Relaxed structures: Mo3VS8

A uniaxial stress strained Mo3VS8 along [001]. Positive strain is tensile. Indices refer to the conventional cell of the ordered crystal (Imm2). On the hexagonal axes of the simpler crystal in which V and Mo aren't told apart, [001] is of the type <10-10>. The atoms and the rest of the lattice relaxed, so that the only stress is the imposed one.

Mo3VS8 (Imm2), relaxed in LDA (CP2K):
{"group": "Imm2", "cell": {"a": 3.127, "b": 23.474, "c": 5.422}, "sites": [["Mo", "2a", 0, 0, 0.3344], ["Mo", "4d", 0, 0.2501, 0.6659], ["S", "4d", 0, 0.0632, 0.6754], ["S", "4d", 0, 0.1837, 0.3331], ["S", "4d", 0, 0.3162, 0.3322], ["S", "4d", 0, 0.4355, 0.6597], ["V", "2b", 0, 0.5, 0.3333]]}

Mo3VS8 (Imm2), +0.5% uniaxial strain along [001], relaxed in PBE+D3(BJ) (VASP):
{"group": "Imm2", "cell": {"a": 3.143, "b": 23.703, "c": 5.484}, "sites": [["Mo", "2a", 0, 0, 0.3347], ["Mo", "4d", 0, 0.2501, 0.666], ["S", "4d", 0, 0.0632, 0.6739], ["S", "4d", 0, 0.1841, 0.3336], ["S", "4d", 0, 0.3158, 0.3327], ["S", "4d", 0, 0.4357, 0.6602], ["V", "2b", 0, 0.5, 0.3324]]}

Mo3VS8 (Imm2), +0.5% uniaxial strain along [001], relaxed in LDA (CP2K):
{"group": "Imm2", "cell": {"a": 3.124, "b": 23.454, "c": 5.45}, "sites": [["Mo", "2a", 0, 0, 0.6656], ["Mo", "4d", 0, 0.2501, 0.334], ["S", "4d", 0, 0.0631, 0.3251], ["S", "4d", 0, 0.1837, 0.6665], ["S", "4d", 0, 0.3161, 0.6673], ["S", "4d", 0, 0.4355, 0.3408], ["V", "2b", 0, 0.5, 0.6669]]}

Mo3VS8 (Imm2), +1% uniaxial strain along [001], relaxed in PBE+D3(BJ) (VASP):
{"group": "Imm2", "cell": {"a": 3.14, "b": 23.687, "c": 5.511}, "sites": [["Mo", "2a", 0, 0, 0.3347], ["Mo", "4d", 0, 0.2501, 0.6661], ["S", "4d", 0, 0.0631, 0.6735], ["S", "4d", 0, 0.1841, 0.334], ["S", "4d", 0, 0.3157, 0.3331], ["S", "4d", 0, 0.4358, 0.6597], ["V", "2b", 0, 0.5, 0.3322]]}

Mo3VS8 (Imm2), +1% uniaxial strain along [001], relaxed in LDA (CP2K):
{"group": "Imm2", "cell": {"a": 3.12, "b": 23.435, "c": 5.477}, "sites": [["Mo", "2a", 0, 0, 0.3343], ["Mo", "4d", 0, 0.2501, 0.6661], ["S", "4d", 0, 0.0631, 0.6743], ["S", "4d", 0, 0.1838, 0.3341], ["S", "4d", 0, 0.3161, 0.3332], ["S", "4d", 0, 0.4356, 0.6587], ["V", "2b", 0, 0.5, 0.3329]]}

Mo3VS8 (Imm2), +1.5% uniaxial strain along [001], relaxed in PBE+D3(BJ) (VASP):
{"group": "Imm2", "cell": {"a": 3.137, "b": 23.67, "c": 5.538}, "sites": [["Mo", "2a", 0, 0, 0.3347], ["Mo", "4d", 0, 0.2501, 0.6662], ["S", "4d", 0, 0.0631, 0.673], ["S", "4d", 0, 0.1842, 0.3345], ["S", "4d", 0, 0.3157, 0.3336], ["S", "4d", 0, 0.4359, 0.6593], ["V", "2b", 0, 0.5, 0.3321]]}

Mo3VS8 (Imm2), +1.5% uniaxial strain along [001], relaxed in LDA (CP2K):
{"group": "Imm2", "cell": {"a": 3.117, "b": 23.416, "c": 5.504}, "sites": [["Mo", "2a", 0, 0, 0.3342], ["Mo", "4d", 0, 0.2501, 0.6663], ["S", "4d", 0, 0.0631, 0.6737], ["S", "4d", 0, 0.1838, 0.3346], ["S", "4d", 0, 0.3161, 0.3337], ["S", "4d", 0, 0.4356, 0.6582], ["V", "2b", 0, 0.5, 0.3326]]}

Mo3VS8 (Imm2), +1.5% uniaxial strain along [001], other dimensions held, relaxed in PBE+D3(BJ) (VASP):
{"group": "Imm2", "cell": {"a": 3.146, "b": 23.718, "c": 5.538}, "sites": [["Mo", "2a", 0, 0, 0.3348], ["Mo", "4d", 0, 0.2501, 0.6661], ["S", "4d", 0, 0.0629, 0.6733], ["S", "4d", 0, 0.1844, 0.3341], ["S", "4d", 0, 0.3155, 0.3333], ["S", "4d", 0, 0.436, 0.6597], ["V", "2b", 0, 0.5, 0.3322]]}

Mo3VS8 (Imm2), +1.5% uniaxial strain along [001], other dimensions held, relaxed in LDA (CP2K):
{"group": "Imm2", "cell": {"a": 3.127, "b": 23.473, "c": 5.504}, "sites": [["Mo", "2a", 0, 0, 0.3343], ["Mo", "4d", 0, 0.2501, 0.6662], ["S", "4d", 0, 0.0629, 0.674], ["S", "4d", 0, 0.184, 0.3343], ["S", "4d", 0, 0.3158, 0.3335], ["S", "4d", 0, 0.4358, 0.6586], ["V", "2b", 0, 0.5, 0.3327]]}
